Relaxed structures: InAlP2

The Al and In atoms of InAlP2 were arranged in different patterns on the sites that they share. All patterns used one cell of 16 atoms with 8 of these sites, and the atoms and the lattice relaxed.

InAlP2 (Ima2), relaxed in PBEsol (VASP):
{"group": "Ima2", "cell": {"a": 8.016, "b": 8.019, "c": 11.34}, "sites": [["Al", "4a", 0, 0, 0.4994], ["Al", "4b", 0.25, 0.249, 0.2494], ["In", "4a", 0, 0, 0.0005], ["In", "4b", 0.25, 0.749, 0.7496], ["P", "4b", 0.25, 0.0103, 0.3798], ["P", "4b", 0.25, 0.0115, 0.869], ["P", "8c", 0.0109, 0.2391, 0.6247]]}
